Relaxed structures: Pt5Cu

Shear strain was applied to Pt5Cu between [0001] and [1-100]. The strain is the decrease of the right angle between them, in hundredths of a radian. Indices refer to the conventional cell of the ordered crystal (P-62m). On the hexagonal axes of the simpler crystal in which Cu and Pt aren't told apart, [0001] is of the type <0001> and [1-100] is of the type <11-20>. Only the atoms relaxed in the strained cells.

Pt5Cu (P-62m), relaxed in HSE06:
{"group": "P-62m", "cell": {"a": 4.712, "c": 4.609}, "sites": [["Cu", "1a", 0, 0, 0], ["Pt", "2c", "1/3", "2/3", 0], ["Pt", "3g", 0, 0.3333, 0.5]]}

Pt5Cu (P-62m), relaxed in HSEsol:
{"group": "P-62m", "cell": {"a": 4.68, "c": 4.556}, "sites": [["Cu", "1a", 0, 0, 0], ["Pt", "2c", "1/3", "2/3", 0], ["Pt", "3g", 0, 0.333, 0.5]]}

Pt5Cu (P-62m), +1.8% shear strain between [0001] and [1-100], relaxed in r2SCAN:
{"group": "C2", "cell": {"a": 8.198, "b": 4.733, "c": 4.593, "beta": 91.03}, "sites": [["Cu", "2a", 0, 0.0004, 0], ["Pt", "2b", 0, 0.3331, 0.5], ["Pt", "4c", 0.1667, 0.5004, 0], ["Pt", "4c", 0.1668, 0.8328, 0.4993]]}

Pt5Cu (P-62m), +1.8% shear strain between [0001] and [1-100], relaxed in PBEsol:
{"group": "C2", "cell": {"a": 8.162, "b": 4.712, "c": 4.553, "beta": 91.03}, "sites": [["Cu", "2a", 0, 0.0004, 0], ["Pt", "2b", 0, 0.3329, 0.5], ["Pt", "4c", 0.1667, 0.833, 0.4992], ["Pt", "4c", 0.1667, 0.5004, 0]]}

Pt5Cu (P-62m), +1.8% shear strain between [0001] and [1-100], relaxed in HSE06:
{"group": "C2", "cell": {"a": 8.162, "b": 4.712, "c": 4.608, "beta": 91.03}, "sites": [["Cu", "2a", 0, 0.0004, 0], ["Pt", "2b", 0, 0.3328, 0.5], ["Pt", "4c", 0.1666, 0.833, 0.4995], ["Pt", "4c", 0.1667, 0.5004, 0]]}

Pt5Cu (P-62m), +1.8% shear strain between [0001] and [1-100], relaxed in HSEsol:
{"group": "C2", "cell": {"a": 8.105, "b": 4.679, "c": 4.557, "beta": 91.03}, "sites": [["Cu", "2a", 0, 0.0003, 0], ["Pt", "2b", 0, 0.3327, 0.5], ["Pt", "4c", 0.1665, 0.8332, 0.4995], ["Pt", "4c", 0.1667, 0.5003, 0]]}

Pt5Cu (P-62m), +3.6% shear strain between [0001] and [1-100], relaxed in r2SCAN:
{"group": "C2", "cell": {"a": 8.199, "b": 4.733, "c": 4.593, "beta": 92.06}, "sites": [["Cu", "2a", 0, 0.0015, 0], ["Pt", "2b", 0, 0.3317, 0.5], ["Pt", "4c", 0.1667, 0.5015, 0.9999], ["Pt", "4c", 0.1669, 0.8318, 0.4987]]}

Pt5Cu (P-62m), +3.6% shear strain between [0001] and [1-100], relaxed in PBEsol:
{"group": "C2", "cell": {"a": 8.163, "b": 4.712, "c": 4.554, "beta": 92.06}, "sites": [["Cu", "2a", 0, 0.0015, 0], ["Pt", "2b", 0, 0.3316, 0.5], ["Pt", "4c", 0.1667, 0.8321, 0.4984], ["Pt", "4c", 0.1667, 0.5014, 0.9999]]}

Pt5Cu (P-62m), +3.6% shear strain between [0001] and [1-100], relaxed in HSE06:
{"group": "C2", "cell": {"a": 8.163, "b": 4.712, "c": 4.609, "beta": 92.06}, "sites": [["Cu", "2a", 0, 0.0015, 0], ["Pt", "2b", 0, 0.3315, 0.5], ["Pt", "4c", "1/6", 0.5015, 0], ["Pt", "4c", 0.1667, 0.832, 0.499]]}

Pt5Cu (P-62m), +3.6% shear strain between [0001] and [1-100], relaxed in HSEsol:
{"group": "C2", "cell": {"a": 8.106, "b": 4.679, "c": 4.557, "beta": 92.06}, "sites": [["Cu", "2a", 0, 0.0014, 0], ["Pt", "2b", 0, 0.3315, 0.5], ["Pt", "4c", 0.1665, 0.8323, 0.4991], ["Pt", "4c", 0.1667, 0.5013, 0]]}

Pt5Cu (P-62m), +5.4% shear strain between [0001] and [1-100], relaxed in r2SCAN:
{"group": "C2", "cell": {"a": 8.201, "b": 4.733, "c": 4.594, "beta": 93.09}, "sites": [["Cu", "2a", 0, 0.0033, 0], ["Pt", "2b", 0, 0.3295, 0.5], ["Pt", "4c", 0.1668, 0.5033, 0.9997], ["Pt", "4c", 0.1669, 0.8303, 0.4981]]}

Pt5Cu (P-62m), +5.4% shear strain between [0001] and [1-100], relaxed in PBEsol:
{"group": "C2", "cell": {"a": 8.165, "b": 4.712, "c": 4.555, "beta": 93.09}, "sites": [["Cu", "2a", 0, 0.0032, 0], ["Pt", "2b", 0, 0.3295, 0.5], ["Pt", "4c", 0.1667, 0.8306, 0.4977], ["Pt", "4c", 0.1668, 0.5031, 0.9997]]}

Pt5Cu (P-62m), +5.4% shear strain between [0001] and [1-100], relaxed in HSE06:
{"group": "C2", "cell": {"a": 8.165, "b": 4.712, "c": 4.61, "beta": 93.09}, "sites": [["Cu", "2a", 0, 0.0033, 0], ["Pt", "2b", 0, 0.3293, 0.5], ["Pt", "4c", 0.1666, 0.5033, 0], ["Pt", "4c", 0.1667, 0.8304, 0.4989]]}

Pt5Cu (P-62m), +5.4% shear strain between [0001] and [1-100], relaxed in HSEsol:
{"group": "C2", "cell": {"a": 8.108, "b": 4.679, "c": 4.558, "beta": 93.09}, "sites": [["Cu", "2a", 0, 0.0031, 0], ["Pt", "2b", 0, 0.3294, 0.5], ["Pt", "4c", 0.1666, 0.8307, 0.4988], ["Pt", "4c", 0.1667, 0.503, 0.9999]]}
